Relaxed structures: HfO2

In HfO2, one Hf atom in 8 was replaced by Ti or Cu. All runs used one cell of 24 atoms, in which the atoms and the lattice relaxed.

Ti substituting for Hf in HfO2 (P42/nmc), 1 in 8, relaxed in PBE (Quantum ESPRESSO):
{"group": "I-4m2", "cell": {"a": 7.222, "c": 10.215}, "sites": [["Hf", "2d", 0, 0.5, 0.75], ["Hf", "4e", 0, 0, 0.2524], ["Hf", "8g", 0.2476, 0.2476, 0.5], ["O", "8i", 0, 0.2122, 0.3941], ["O", "8i", 0, 0.2149, 0.8927], ["O", "8i", 0, 0.2738, 0.6371], ["O", "8i", 0, 0.2863, 0.1433], ["Ti", "2c", 0, 0.5, 0.25]]}

Cu substituting for Hf in HfO2 (P42/nmc), 1 in 8, spin-polarized, relaxed in PBE (Quantum ESPRESSO):
{"group": "F-43m", "cell": {"a": 10.221}, "sites": [["Cu", "4c", 0.25, 0.25, 0.25], ["Hf", "4d", 0.25, 0.25, 0.75], ["Hf", "24f", 0, 0, 0.2523], ["O", "16e", 0.1056, 0.1056, 0.3944], ["O", "16e", 0.1077, 0.1077, 0.8923], ["O", "16e", 0.1371, 0.1371, 0.6371], ["O", "16e", 0.1393, 0.1393, 0.1393]]}
